Orthorhombic NiPtAgCuRu4 from first principles

This crystal was derived from Pt2AgCuAl4 (Pmm2; itself made from CuAl3 by substitution) by replacing 50% of the Pt by Ni in an ordered pattern, then replacing Al by Ru.

VASP relaxed the cell in r2SCAN, with PBE PAW potentials (Ni, Cu, Ru_pv, Ag, Pt), a 500 eV cutoff, Gaussian smearing of 0.1 eV. A copy was also relaxed with SOGGA (VASP).

Computing times, on virtual CPUs of a shared Intel Xeon server
Method | k-points | One run
r2SCAN (VASP) | 9×9×5 | not given
r2SCAN (GPAW) | 9×9×5 | 5.5 min on 8 CPUs
SOGGA (VASP) | 9×9×5 | not given
MS2 (VASP) | 9×9×5 | not given
One run is the wall time to compute the 8-atom cell from scratch, at fixed geometry with those k-points, plus any analysis of its bands, orbitals and charges, which differs between methods.

The properties listed below are for a state with no moment on Ni. SOGGA is a GGA for solids, which keeps the gradient expansion to second order. The density of states is a broadened average over interpolated bands, and can be 20% or more from the value at the Fermi level itself.

The crystal is orthorhombic (Pmm2). Its primitive cell in POSCAR format:
NiPtAgCuRu4
1.0
3.8029 0 0
0 3.7581 0
0 0 7.6376
Ru Cu Ag Ni Pt
4 1 1 1 1
Direct
0.5 0 0.2491
0.5 0.5 0.0045
0 0.5 0.7476
0.5 0 0.7469
0 0 0.495
0 0 0.0058
0 0.5 0.2573
0.5 0.5 0.4939

Property | Method and value
Formation energy (eV/atom) | r2SCAN gives 0.400, SOGGA gives 0.389
Volume per atom (Å³) | r2SCAN gives 13.64, SOGGA gives 13.25
Density of states at E_F (states/eV per atom) | r2SCAN gives 1.50, SOGGA gives 1.52

It has no band gap in r2SCAN, and the states at the Fermi level are mainly Ru d. The machine-learned potential SevenNet-l3i5 has no result, as it relaxes the crystal to another structure.

In r2SCAN it is unstable against its elements.